Relaxed structures: Hf2Zr3Ti2N7

A uniaxial stress strained Hf2Zr3Ti2N7 along [001]. Positive strain is tensile. Indices refer to the conventional cell of the ordered crystal (C2/m). The atoms and the rest of the lattice relaxed, so that the only stress is the imposed one.

Hf2Zr3Ti2N7 (C2/m), -1% uniaxial strain along [001], relaxed in PBEsol (VASP):
{"group": "C2/m", "cell": {"a": 10.48, "b": 3.154, "c": 9.342, "beta": 95.74}, "sites": [["Hf", "4i", 0.0737, 0, 0.7957], ["N", "2a", 0, 0, 0], ["N", "4i", 0.0661, 0.5, 0.2746], ["N", "4i", 0.1434, 0, 0.5759], ["N", "4i", 0.2166, 0.5, 0.8663], ["Ti", "4i", 0.1472, 0.5, 0.0705], ["Zr", "2d", 0, 0.5, 0.5], ["Zr", "4i", 0.2118, 0, 0.3515]]}

Hf2Zr3Ti2N7 (C2/m), -2% uniaxial strain along [001], relaxed in PBEsol (VASP):
{"group": "C2/m", "cell": {"a": 10.512, "b": 3.161, "c": 9.247, "beta": 95.97}, "sites": [["Hf", "4i", 0.074, 0, 0.7955], ["N", "2a", 0, 0, 0], ["N", "4i", 0.0661, 0.5, 0.2747], ["N", "4i", 0.1434, 0, 0.5756], ["N", "4i", 0.2164, 0.5, 0.8665], ["Ti", "4i", 0.1472, 0.5, 0.071], ["Zr", "2d", 0, 0.5, 0.5], ["Zr", "4i", 0.2118, 0, 0.3514]]}

Hf2Zr3Ti2N7 (C2/m), -3% uniaxial strain along [001], relaxed in PBEsol (VASP):
{"group": "C2/m", "cell": {"a": 10.544, "b": 3.169, "c": 9.153, "beta": 96.23}, "sites": [["Hf", "4i", 0.0743, 0, 0.7954], ["N", "2a", 0, 0, 0], ["N", "4i", 0.066, 0.5, 0.2747], ["N", "4i", 0.1433, 0, 0.5753], ["N", "4i", 0.2162, 0.5, 0.8666], ["Ti", "4i", 0.1471, 0.5, 0.0714], ["Zr", "2d", 0, 0.5, 0.5], ["Zr", "4i", 0.2118, 0, 0.3512]]}

Hf2Zr3Ti2N7 (C2/m), -3% uniaxial strain along [001], other dimensions held, relaxed in PBEsol (VASP):
{"group": "C2/m", "cell": {"a": 10.445, "b": 3.147, "c": 9.153, "beta": 95.38}, "sites": [["Hf", "4i", 0.0744, 0, 0.795], ["N", "2a", 0, 0, 0], ["N", "4i", 0.0659, 0.5, 0.2743], ["N", "4i", 0.1437, 0, 0.5754], ["N", "4i", 0.2166, 0.5, 0.8669], ["Ti", "4i", 0.1469, 0.5, 0.0711], ["Zr", "2d", 0, 0.5, 0.5], ["Zr", "4i", 0.2114, 0, 0.3514]]}
